Monoclinic Sn3Cd3STe5 from first principles

This crystal was built from Sn3Ge3STe5 (Cm; itself made from GeTe by substitution) by replacing Ge by Cd.

GPAW relaxed the cell in PBEsol, with GPAW's PBE PAW data sets, plane waves to 550 eV, Gaussian smearing of 0.02 eV. A copy was also relaxed with the machine-learned potential PET-OMAD-S and r2SCAN (VASP).

Computing times, on virtual CPUs of a shared Intel Xeon server
Method | k-points | One run
PBEsol (GPAW) | 6×4×6 | 4.8 min on 8 CPUs
r2SCAN (VASP) | 6×4×6 | not given
HSE06 (VASP) | 3×2×3 | not given
PET-OMAD-S | n/a | under 1 s on 1 CPU
One run is the wall time to compute the 12-atom cell from scratch, at fixed geometry with those k-points, plus any analysis of its bands, orbitals and charges, which differs between methods.

A machine-learned potential finds that this structure, once disturbed, distorts and gains at least 10 meV per atom. The formation energy's elemental references include the S8 molecule.

The crystal is monoclinic (Cm). Its primitive cell in POSCAR format:
Sn3Cd3STe5
1.0
0 4.2812 0
-2.5745 0 6.9343
11.2486 -2.1406 -0.1144
S Cd Sn Te
1 3 3 5
Direct
0.926 0.2279 0.852
0.4921 0.4606 0.9843
0.6576 0.9742 0.3152
0.8212 0.4929 0.6424
0.9921 0.9872 0.9842
0.1676 0.5007 0.3353
0.3452 0.0225 0.6904
0.0797 0.7216 0.1593
0.5821 0.2341 0.1641
0.7529 0.766 0.5059
0.2506 0.2293 0.5011
0.4118 0.6939 0.8236

Property | PBEsol | PET-OMAD-S | r2SCAN
Formation energy (eV/atom) | −0.294 | −0.305 | −0.353
Volume per atom (Å³) | 27.72 | 27.80 | 29.47
Bulk modulus (GPa) | n/a | 44 | n/a

It has no band gap in PBEsol. GAM in the program VASP has no result, as it relaxes the parent to another structure.

At 0 K, PET-OMAD-S finds no imaginary vibration in a supercell of 24 atoms.